Relaxed structures: MnCoTe

In MnCoTe, one Co atom in 8 was replaced by Fe, Ni or Zn. All runs used one cell of 24 atoms, in which the atoms and the lattice relaxed.

Fe substituting for Co in MnCoTe (F-43m), 1 in 8, spin-polarized, relaxed in PBEsol (VASP):
{"group": "F-43m", "cell": {"a": 11.532}, "sites": [["Co", "4b", 0, 0, 0.5], ["Co", "24g", 0.0002, 0.25, 0.25], ["Fe", "4a", 0, 0, 0], ["Mn", "16e", 0.1249, 0.1249, 0.1249], ["Mn", "16e", 0.125, 0.125, 0.625], ["Te", "16e", 0.1249, 0.1249, 0.3751], ["Te", "16e", 0.125, 0.125, 0.875]]}

Ni substituting for Co in MnCoTe (F-43m), 1 in 8, spin-polarized, relaxed in PBEsol (VASP):
{"group": "F-43m", "cell": {"a": 11.572}, "sites": [["Co", "4b", 0, 0, 0.5], ["Co", "24g", 0.0007, 0.25, 0.25], ["Mn", "16e", 0.1246, 0.1246, 0.6246], ["Mn", "16e", 0.126, 0.126, 0.126], ["Ni", "4a", 0, 0, 0], ["Te", "16e", 0.1248, 0.1248, 0.3752], ["Te", "16e", 0.1263, 0.1263, 0.8737]]}

Zn substituting for Co in MnCoTe (F-43m), 1 in 8, spin-polarized, relaxed in PBEsol (VASP):
{"group": "F-43m", "cell": {"a": 11.691}, "sites": [["Co", "4b", 0, 0, 0.5], ["Co", "24g", 0.0016, 0.25, 0.25], ["Mn", "16e", 0.1234, 0.1234, 0.6234], ["Mn", "16e", 0.1313, 0.1313, 0.1313], ["Te", "16e", 0.1238, 0.1238, 0.3762], ["Te", "16e", 0.1309, 0.1309, 0.8691], ["Zn", "4a", 0, 0, 0]]}
